Relaxed structures: LiSbTe2

In LiSbTe2, every Sb atom was replaced by P, As or Bi. Each began in the structure of LiSbTe2, and the atoms and the lattice relaxed within its symmetry.

LiBiTe2 (R3m), unstable to distortion according to a learned potential, relaxed in PBE (VASP):
{"group": "R3m", "cell": {"a": 5.117, "c": 20.592}, "sites": [["Bi", "3a", 0, 0, 0.001], ["Li", "3a", 0, 0, 0.5132], ["Te", "3a", 0, 0, 0.3735], ["Te", "3a", 0, 0, 0.8624]]}
